Computed properties of Zn6Te2S3Se (Pmm2)

This crystal was modelled from Cd6S5Se (P-4m2; itself made from CdS by substitution) by replacing Cd by Zn, then replacing 40% of the S by Te in an ordered pattern.

PBEsol: plane-wave DFT (our DFT code), gave the structure
PBE0@PBE: hybrid DFT (GPAW), at the PBEsol geometry
PET-OMAD-S: machine-learned potential, relaxed for itself

Computing times, on virtual CPUs of a shared Intel Xeon (Granite Rapids) server
Method | k-points | One run
PBEsol (our DFT code) | 6×6×2 | 3.8 min on 1 CPU
PBE0@PBE (GPAW) | 4×4×1 | not given
PET-OMAD-S | n/a | under 1 s on 1 CPU
One run is the wall time to compute the 12-atom cell from scratch, at fixed geometry with those k-points, plus any analysis of its bands, orbitals and charges, which differs between methods.

Spin-orbit coupling is left out of the properties listed below, though the crystal holds Te. The formation energy's elemental references include the S8 molecule.

The crystal is orthorhombic (Pmm2). Its primitive cell in POSCAR format:
Zn6Te2S3Se
1.0
2.8311 0 2.8311
2.8307 0 -2.8307
0 16.7983 0
S Te Se Zn
3 2 1 6
Direct
0.5 0.5 0.9922
0.5 0.5 0.335
0 0 0.844
0 0 0.1635
0.5 0.5 0.6726
0 0 0.4927
0.5 0 0.7694
0 0.5 0.9181
0.5 0 0.0669
0 0.5 0.2602
0.5 0 0.4094
0 0.5 0.5761

Band gap (eV): PBEsol gives 1.09, PBE0@PBE gives 2.84
Formation energy (eV/atom): PBEsol gives −0.613, PET-OMAD-S gives −0.616
Volume per atom (Å³): PBEsol gives 22.44, PET-OMAD-S gives 22.49
Bulk modulus (GPa): PET-OMAD-S gives 63
Harmonic-mean electron mass (m_e): PBEsol gives 0.118
Harmonic-mean hole mass (m_e): PBEsol gives 0.25

In PBEsol the gap is direct. The force field Stillinger-Weber disagrees on the bulk modulus, giving 88 GPa.

At 0 K, PET-OMAD-S finds no imaginary vibration in a supercell of 48 atoms. Its PBEsol energy of mixing from Zn6S5Se and Zn6Te5Se in the P-4m2 structure is +40 meV/atom.